Relaxed structures: TaCo3

Hydrostatic pressure was applied to TaCo3. The atoms and the lattice relaxed at each pressure.

TaCo3 (R-3m), at 5 GPa, relaxed in PBEsol (VASP):
{"group": "R-3m", "cell": {"a": 5.059, "c": 18.396}, "sites": [["Co", "9e", 0, 0.5, 0], ["Co", "18h", 0.0188, 0.5094, 0.2232], ["Ta", "3a", 0, 0, 0], ["Ta", "6c", 0, 0, 0.2187]]}

TaCo3 (R-3m), at 10 GPa, relaxed in PBEsol (VASP):
{"group": "R-3m", "cell": {"a": 5.032, "c": 18.299}, "sites": [["Co", "9e", 0, 0.5, 0], ["Co", "18h", 0.0186, 0.5093, 0.2232], ["Ta", "3a", 0, 0, 0], ["Ta", "6c", 0, 0, 0.2188]]}

TaCo3 (R-3m), at 15 GPa, relaxed in PBEsol (VASP):
{"group": "R-3m", "cell": {"a": 5.006, "c": 18.209}, "sites": [["Co", "9e", 0, 0.5, 0], ["Co", "18h", 0.0184, 0.5092, 0.2232], ["Ta", "3a", 0, 0, 0], ["Ta", "6c", 0, 0, 0.2189]]}
